Relaxed structures: CdNiC2O6

In CdNiC2O6, one Ni atom in 7 was replaced by Li, Co or Pt. All runs used one cell of 70 atoms, in which the atoms and the lattice relaxed.

Li substituting for Ni in CdNiC2O6 (R-3), 1 in 7, spin-polarized, relaxed in r2SCAN:
{"group": "R-3", "cell": {"a": 12.578, "c": 15.512}, "sites": [["C", "6c", 0, 0, 0.2405], ["C", "18f", 0.0475, 0.8093, 0.9101], ["C", "18f", 0.0484, 0.8073, 0.4224], ["Cd", "3a", 0, 0, 0], ["Cd", "18f", 0.046, 0.8115, 0.6648], ["Li", "3b", 0, 0, 0.5], ["Ni", "18f", 0.0469, 0.8089, 0.166], ["O", "18f", 0.0022, 0.6894, 0.4239], ["O", "18f", 0.0184, 0.1441, 0.5819], ["O", "18f", 0.0219, 0.4504, 0.4226], ["O", "18f", 0.0432, 0.4998, 0.0893], ["O", "18f", 0.0472, 0.1171, 0.2414], ["O", "18f", 0.0698, 0.2596, 0.0883], ["O", "18f", 0.0732, 0.1685, 0.9108]]}

Li substituting for Ni in CdNiC2O6 (R-3), 1 in 7, spin-polarized, relaxed in PBEsol:
{"group": "R-3", "cell": {"a": 12.546, "c": 15.399}, "sites": [["C", "6c", 0, 0, 0.24], ["C", "18f", 0.0475, 0.238, 0.9095], ["C", "18f", 0.0487, 0.2418, 0.4227], ["Cd", "3a", 0, 0, 0], ["Cd", "18f", 0.0463, 0.2345, 0.6646], ["Li", "3b", 0, 0, 0.5], ["Ni", "18f", 0.0468, 0.2378, 0.166], ["O", "18f", 0.0025, 0.3141, 0.4245], ["O", "18f", 0.0182, 0.8743, 0.5822], ["O", "18f", 0.0224, 0.5716, 0.4231], ["O", "18f", 0.0425, 0.5437, 0.0898], ["O", "18f", 0.0475, 0.9296, 0.241], ["O", "18f", 0.0706, 0.8108, 0.0885], ["O", "18f", 0.0723, 0.9044, 0.9102]]}

Li substituting for Ni in CdNiC2O6 (R-3), 1 in 7, spin-polarized, relaxed in r2SCAN+rVV10:
{"group": "R-3", "cell": {"a": 12.551, "c": 15.355}, "sites": [["C", "6c", 0, 0, 0.2406], ["C", "18f", 0.0476, 0.2383, 0.9102], ["C", "18f", 0.0484, 0.2409, 0.4225], ["Cd", "3a", 0, 0, 0], ["Cd", "18f", 0.046, 0.2344, 0.6646], ["Li", "3b", 0, 0, 0.5], ["Ni", "18f", 0.047, 0.238, 0.1659], ["O", "18f", 0.0018, 0.3125, 0.4238], ["O", "18f", 0.0183, 0.8748, 0.5815], ["O", "18f", 0.0222, 0.5716, 0.4224], ["O", "18f", 0.0429, 0.5434, 0.0892], ["O", "18f", 0.0474, 0.93, 0.2415], ["O", "18f", 0.07, 0.8103, 0.0881], ["O", "18f", 0.0729, 0.9045, 0.911]]}

Co substituting for Ni in CdNiC2O6 (R-3), 1 in 7, spin-polarized, relaxed in r2SCAN:
{"group": "R-3", "cell": {"a": 12.6, "c": 15.522}, "sites": [["C", "6c", 0, 0, 0.2431], ["C", "18f", 0.0473, 0.2379, 0.9098], ["C", "18f", 0.0478, 0.2393, 0.4232], ["Cd", "3a", 0, 0, 0], ["Cd", "18f", 0.0478, 0.2382, 0.6667], ["Co", "3b", 0, 0, 0.5], ["Ni", "18f", 0.0473, 0.2378, 0.1668], ["O", "18f", 0.0005, 0.3091, 0.4231], ["O", "18f", 0.0217, 0.5717, 0.4224], ["O", "18f", 0.0221, 0.8777, 0.5782], ["O", "18f", 0.047, 0.5451, 0.0889], ["O", "18f", 0.0477, 0.9306, 0.2441], ["O", "18f", 0.0698, 0.81, 0.0892], ["O", "18f", 0.0734, 0.9049, 0.9106]]}

Co substituting for Ni in CdNiC2O6 (R-3), 1 in 7, spin-polarized, relaxed in PBEsol:
{"group": "R-3", "cell": {"a": 12.567, "c": 15.404}, "sites": [["C", "6c", 0, 0, 0.2428], ["C", "18f", 0.0474, 0.8095, 0.9094], ["C", "18f", 0.0478, 0.8087, 0.4235], ["Cd", "3a", 0, 0, 0], ["Cd", "18f", 0.0479, 0.8096, 0.6668], ["Co", "3b", 0, 0, 0.5], ["Ni", "18f", 0.0474, 0.8095, 0.1668], ["O", "18f", 0.0001, 0.6909, 0.4233], ["O", "18f", 0.0224, 0.4504, 0.4228], ["O", "18f", 0.0225, 0.1437, 0.5777], ["O", "18f", 0.0468, 0.5012, 0.0892], ["O", "18f", 0.048, 0.1179, 0.2438], ["O", "18f", 0.0705, 0.2603, 0.0895], ["O", "18f", 0.0727, 0.1681, 0.9104]]}

Co substituting for Ni in CdNiC2O6 (R-3), 1 in 7, spin-polarized, relaxed in r2SCAN+rVV10:
{"group": "R-3", "cell": {"a": 12.576, "c": 15.37}, "sites": [["C", "6c", 0, 0, 0.2432], ["C", "18f", 0.0473, 0.8095, 0.9099], ["C", "18f", 0.0478, 0.8084, 0.4231], ["Cd", "3a", 0, 0, 0], ["Cd", "18f", 0.0478, 0.8096, 0.6667], ["Co", "3b", 0, 0, 0.5], ["Ni", "18f", 0.0473, 0.8095, 0.1668], ["O", "18f", 0.0004, 0.6912, 0.423], ["O", "18f", 0.0219, 0.45, 0.4223], ["O", "18f", 0.0222, 0.1442, 0.5782], ["O", "18f", 0.0468, 0.5016, 0.0888], ["O", "18f", 0.0479, 0.1173, 0.2442], ["O", "18f", 0.07, 0.2598, 0.0891], ["O", "18f", 0.0731, 0.1685, 0.9107]]}

Pt substituting for Ni in CdNiC2O6 (R-3), 1 in 7, spin-polarized, relaxed in r2SCAN:
{"group": "P-1", "cell": {"a": 8.919, "b": 8.954, "c": 9.034, "alpha": 91.25, "beta": 90.11, "gamma": 90.9}, "sites": [["C", "2i", 0.0369, 0.1741, 0.3973], ["C", "2i", 0.1001, 0.5458, 0.1714], ["C", "2i", 0.1889, 0.8852, 0.9761], ["C", "2i", 0.2358, 0.2604, 0.7444], ["C", "2i", 0.3292, 0.6005, 0.548], ["C", "2i", 0.3897, 0.9668, 0.3439], ["C", "2i", 0.4719, 0.3119, 0.1148], ["Cd", "1g", 0, 0.5, 0.5], ["Cd", "2i", 0.141, 0.2177, 0.0742], ["Cd", "2i", 0.2911, 0.9356, 0.647], ["Cd", "2i", 0.4294, 0.6371, 0.2214], ["Ni", "2i", 0.072, 0.8589, 0.2894], ["Ni", "2i", 0.214, 0.5719, 0.8585], ["Ni", "2i", 0.3512, 0.2884, 0.4302], ["O", "2i", 0.0112, 0.7574, 0.4862], ["O", "2i", 0.0162, 0.5028, 0.7598], ["O", "2i", 0.0318, 0.9438, 0.6529], ["O", "2i", 0.1163, 0.7715, 0.9246], ["O", "2i", 0.1241, 0.2075, 0.8194], ["O", "2i", 0.1475, 0.9567, 0.0921], ["O", "2i", 0.1487, 0.4746, 0.056], ["O", "2i", 0.151, 0.2273, 0.3273], ["O", "2i", 0.1717, 0.6625, 0.2203], ["O", "2i", 0.2543, 0.4865, 0.496], ["O", "2i", 0.2587, 0.9357, 0.3974], ["O", "2i", 0.2721, 0.1961, 0.6228], ["O", "2i", 0.2826, 0.6715, 0.6642], ["O", "2i", 0.3056, 0.931, 0.9013], ["O", "2i", 0.311, 0.3743, 0.7961], ["O", "2i", 0.3999, 0.1897, 0.074], ["O", "2i", 0.4144, 0.6423, 0.9575], ["O", "2i", 0.4186, 0.3845, 0.2258], ["O", "2i", 0.4471, 0.6439, 0.4798], ["O", "2i", 0.4532, 0.0948, 0.3776], ["O", "2i", 0.4618, 0.8764, 0.2648], ["Pt", "1d", 0.5, 0, 0]]}

Pt substituting for Ni in CdNiC2O6 (R-3), 1 in 7, spin-polarized, relaxed in PBEsol:
{"group": "P-1", "cell": {"a": 8.884, "b": 8.914, "c": 9.001, "alpha": 91.05, "beta": 90.28, "gamma": 90.67}, "sites": [["C", "2i", 0.0376, 0.1736, 0.3978], ["C", "2i", 0.0995, 0.5458, 0.171], ["C", "2i", 0.1889, 0.8849, 0.9768], ["C", "2i", 0.2362, 0.2609, 0.744], ["C", "2i", 0.3294, 0.6002, 0.5486], ["C", "2i", 0.389, 0.9666, 0.3437], ["C", "2i", 0.4725, 0.3118, 0.1155], ["Cd", "1g", 0, 0.5, 0.5], ["Cd", "2i", 0.1409, 0.2176, 0.0741], ["Cd", "2i", 0.2908, 0.9351, 0.6471], ["Cd", "2i", 0.429, 0.6371, 0.2215], ["Ni", "2i", 0.0718, 0.8587, 0.2891], ["Ni", "2i", 0.2139, 0.5719, 0.8587], ["Ni", "2i", 0.3515, 0.2884, 0.4301], ["O", "2i", 0.0105, 0.7574, 0.4848], ["O", "2i", 0.0173, 0.5032, 0.7597], ["O", "2i", 0.0318, 0.9448, 0.6526], ["O", "2i", 0.1162, 0.7707, 0.9244], ["O", "2i", 0.1238, 0.2075, 0.8191], ["O", "2i", 0.1468, 0.9568, 0.0934], ["O", "2i", 0.1486, 0.4742, 0.055], ["O", "2i", 0.1523, 0.2271, 0.3273], ["O", "2i", 0.1714, 0.6633, 0.22], ["O", "2i", 0.2541, 0.4856, 0.4961], ["O", "2i", 0.2573, 0.9358, 0.3978], ["O", "2i", 0.2734, 0.1957, 0.622], ["O", "2i", 0.2825, 0.6717, 0.6653], ["O", "2i", 0.3065, 0.9311, 0.9019], ["O", "2i", 0.3113, 0.3757, 0.7957], ["O", "2i", 0.4005, 0.1884, 0.0753], ["O", "2i", 0.4134, 0.642, 0.9573], ["O", "2i", 0.4183, 0.3849, 0.227], ["O", "2i", 0.448, 0.6439, 0.4799], ["O", "2i", 0.4536, 0.095, 0.3781], ["O", "2i", 0.4612, 0.8765, 0.2625], ["Pt", "1d", 0.5, 0, 0]]}

Pt substituting for Ni in CdNiC2O6 (R-3), 1 in 7, spin-polarized, relaxed in r2SCAN+rVV10:
{"group": "P-1", "cell": {"a": 8.883, "b": 8.91, "c": 8.987, "alpha": 90.86, "beta": 90.39, "gamma": 90.64}, "sites": [["C", "2i", 0.0363, 0.1744, 0.3972], ["C", "2i", 0.1002, 0.5459, 0.1715], ["C", "2i", 0.1887, 0.8852, 0.9759], ["C", "2i", 0.2356, 0.2601, 0.7448], ["C", "2i", 0.3292, 0.6009, 0.5479], ["C", "2i", 0.39, 0.9675, 0.3439], ["C", "2i", 0.4716, 0.3121, 0.1152], ["Cd", "1g", 0, 0.5, 0.5], ["Cd", "2i", 0.1411, 0.2177, 0.0743], ["Cd", "2i", 0.2913, 0.9358, 0.6468], ["Cd", "2i", 0.4294, 0.6379, 0.2206], ["Ni", "2i", 0.072, 0.8591, 0.2891], ["Ni", "2i", 0.2141, 0.5719, 0.8585], ["Ni", "2i", 0.351, 0.2891, 0.4302], ["O", "2i", 0.0123, 0.7573, 0.4861], ["O", "2i", 0.0165, 0.5026, 0.7597], ["O", "2i", 0.0321, 0.9438, 0.6533], ["O", "2i", 0.1161, 0.7712, 0.9244], ["O", "2i", 0.1238, 0.2068, 0.82], ["O", "2i", 0.1474, 0.9568, 0.0922], ["O", "2i", 0.1489, 0.4747, 0.056], ["O", "2i", 0.1506, 0.2282, 0.3273], ["O", "2i", 0.172, 0.6627, 0.2206], ["O", "2i", 0.254, 0.4867, 0.496], ["O", "2i", 0.2587, 0.936, 0.397], ["O", "2i", 0.2713, 0.1963, 0.6225], ["O", "2i", 0.2827, 0.672, 0.6643], ["O", "2i", 0.3054, 0.9314, 0.9008], ["O", "2i", 0.3112, 0.3738, 0.797], ["O", "2i", 0.3996, 0.1895, 0.0749], ["O", "2i", 0.4146, 0.642, 0.9576], ["O", "2i", 0.4183, 0.3851, 0.2262], ["O", "2i", 0.4472, 0.6443, 0.4792], ["O", "2i", 0.4532, 0.0958, 0.3781], ["O", "2i", 0.463, 0.8772, 0.2649], ["Pt", "1d", 0.5, 0, 0]]}
